Relaxed structures: HfTi3Mn2

Films of HfTi3Mn2 were cut with (110) or (101) faces. Each has the bulk's composition, and bare surfaces. Indices refer to the conventional cell of the ordered crystal (P4/mmm). The in-plane lattice was held at the bulk's, and all atoms relaxed.

The (110) surface of HfTi3Mn2 (P4/mmm), 8.5 Å film, relaxed in r2SCAN:
24
Lattice="10.062 0 0 0 4.2655 0 0 0 19.342" pbc="T T F"
Hf 0 2.133 6.423
Ti 2.184 0 6.563
Ti 5.031 0 6.645
Ti 7.878 0 6.563
Mn 3.565 2.133 6.62
Mn 6.497 2.133 6.62
Hf 0 0 8.462
Ti 2.109 2.133 8.519
Ti 7.953 2.133 8.519
Mn 3.483 0 8.608
Mn 6.579 0 8.608
Ti 5.031 2.133 8.638
Ti 5.031 0 10.704
Mn 3.483 2.133 10.734
Mn 6.579 2.133 10.734
Ti 2.109 0 10.823
Ti 7.953 0 10.823
Hf 0 2.133 10.88
Mn 3.565 0 12.722
Mn 6.497 0 12.722
Ti 5.031 2.133 12.697
Ti 2.184 2.133 12.779
Ti 7.878 2.133 12.779
Hf 0 0 12.919

The (110) surface of HfTi3Mn2 (P4/mmm), 8.5 Å film, relaxed in PBEsol:
24
Lattice="9.915 0 0 0 4.2281 0 0 0 19.342" pbc="T T F"
Hf 0 2.114 6.434
Ti 2.151 0 6.567
Ti 4.957 0 6.65
Ti 7.764 0 6.567
Mn 3.516 2.114 6.672
Mn 6.399 2.114 6.672
Hf 0 0 8.47
Ti 2.038 2.114 8.54
Ti 7.877 2.114 8.54
Mn 3.412 0 8.611
Mn 6.503 0 8.611
Ti 4.957 2.114 8.653
Ti 4.957 0 10.689
Mn 3.412 2.114 10.731
Mn 6.503 2.114 10.731
Ti 2.038 0 10.802
Ti 7.877 0 10.802
Hf 0 2.114 10.873
Mn 3.516 0 12.67
Mn 6.399 0 12.67
Ti 4.957 2.114 12.692
Ti 2.151 2.114 12.775
Ti 7.764 2.114 12.775
Hf 0 0 12.908

The (101) surface of HfTi3Mn2 (P4/mmm), 8.6 Å film, spin-polarized, relaxed in r2SCAN (doubtful):
18
Lattice="10.5043 0 0 0 3.0162 0 0 0 20.7204" pbc="T T F"
Mn 6.597 0 6.32
Ti 1.655 1.508 6.772
Hf 9.672 0 7.416
Ti 4.426 1.508 7.559
Mn 2.496 0 8.435
Ti 7.131 1.508 8.438
Mn 5.376 0 9.337
Ti 0.691 1.508 9.449
Hf 8.754 0 10.36
Ti 3.501 1.508 10.36
Ti 6.312 1.508 11.272
Mn 1.627 0 11.384
Mn 4.507 0 12.285
Ti 10.376 1.508 12.282
Ti 2.577 1.508 13.162
Hf 7.835 0 13.305
Ti 5.348 1.508 13.948
Mn 0.406 0 14.4
